Crystal record: TiV2MoO10 (P4mm)

The starting structure is that of NbVO5 (P4/n), with Nb replaced by equal parts of Ti and Mo in one ordered arrangement.

Method
Quantum ESPRESSO relaxed the cell in PBE, with GBRV 1.5 ultrasoft PBE pseudopotentials, cutoffs of 40 Ry for the orbitals and 320 Ry for the density, and Gaussian smearing of 0.02 eV. A copy was also relaxed with the machine-learned potential CHGNet 0.3.0.

Computing times, on virtual CPUs of a shared server
Method | k-points | One run
PBE (Quantum ESPRESSO) | 4×4×6 | 1.7 min on 6 CPUs
HSE06 (VASP) | 2×2×3 | not given
CHGNet 0.3.0 | n/a | under 1 s on 1 CPU
One run is the wall time to compute the 14-atom cell from scratch, at fixed geometry with those k-points, plus any analysis of its bands, orbitals and charges, which differs between methods.

Structure
The crystal is tetragonal (P4mm). Its primitive cell in extended XYZ format, in Å:
14
Lattice="6.6834 0 0 0 6.6834 0 0 0 4.4076" pbc="T T T"
O 1.98 0 1.227
O 3.342 1.478 3.177
O 3.342 3.342 0.861
O 3.342 5.205 3.177
O 4.703 0 1.227
O 5.205 3.342 3.177
O 0 4.703 1.227
O 0 0 3.582
O 0 1.98 1.227
O 1.478 3.342 3.177
Ti 0 0 0.834
V 3.342 0 2.197
V 0 3.342 2.197
Mo 3.342 3.342 3.565

Ti has 5 O at 1.66 to 2.02 Å; V has 4 O at 1.67 to 1.77 Å; Mo has 5 O at 1.70 to 1.90 Å.

Stability
At 0 K, PBE in the program VASP finds no imaginary vibration at the zone centre, though CHGNet 0.3.0 finds it unstable, with imaginary vibration at the zone centre (down to 33i cm⁻¹).

Properties
Property | Method and value
Formation energy (eV/atom) | PBE gives −2.355
Bulk modulus (GPa) | CHGNet 0.3.0 gives 49
Shear modulus (GPa) | CHGNet 0.3.0 gives 24